Crystal record: Cu2AgIn (P4/mmm)

Cu2AgIn was built from Au2AgIn (Pmm2; itself made from Ag by substitution) by replacing Au by Cu.

How was it computed?
PBEsol: plane-wave DFT (GPAW), gave the structure
PET-MAD-S 1.6: machine-learned potential, relaxed for itself

Computing times, on virtual CPUs of a shared server
Method | k-points | One run
PBEsol (GPAW) | 11×8×7 | 96 s on 2 CPUs
r2SCAN (VASP) | 11×8×7 | not given
PET-MAD-S 1.6 | n/a | under 1 s on 1 CPU
One run is the wall time to compute the 4-atom cell from scratch, at fixed geometry with those k-points, plus any analysis of its bands, orbitals and charges, which differs between methods.

The cell's proportions changed by 33% as it relaxed. A machine-learned potential finds that this structure, once disturbed, distorts and gains at least 14 meV per atom. The density of states is a broadened average over interpolated bands, and can be 20% or more from the value at the Fermi level itself. The k-mesh alone can make changes of about 3% in the density of states, so its trend here is hardly resolved.

Where are the atoms?
The crystal is tetragonal (P4/mmm). Its primitive cell in extended XYZ format, in Å:
4
Lattice="3.6042 0 0 0 4.0825 0 0 0 4.0825" pbc="T T T"
Ag 0 0 3.062
In 0 2.041 1.021
Cu 1.802 2.041 3.062
Cu 1.802 0 1.021

What does the calculation predict?
Property | PBEsol | PET-MAD-S 1.6
Formation energy (eV/atom) | 0.010 | 0.044
Volume per atom (Å³) | 15.02 | 15.34
Bulk modulus (GPa) | n/a | 103
Density of states within 0.4 eV of E_F (states/eV per atom) | 0.27 | n/a
Shear modulus (GPa) | n/a | 31

It has no band gap in PBEsol.

What is known of its stability?
At 0 K, local-orbital WC in the program SIESTA finds no imaginary vibration at the zone centre, though PET-MAD-S 1.6 finds it unstable, with imaginary vibration in a supercell of 64 atoms (down to 52i cm⁻¹).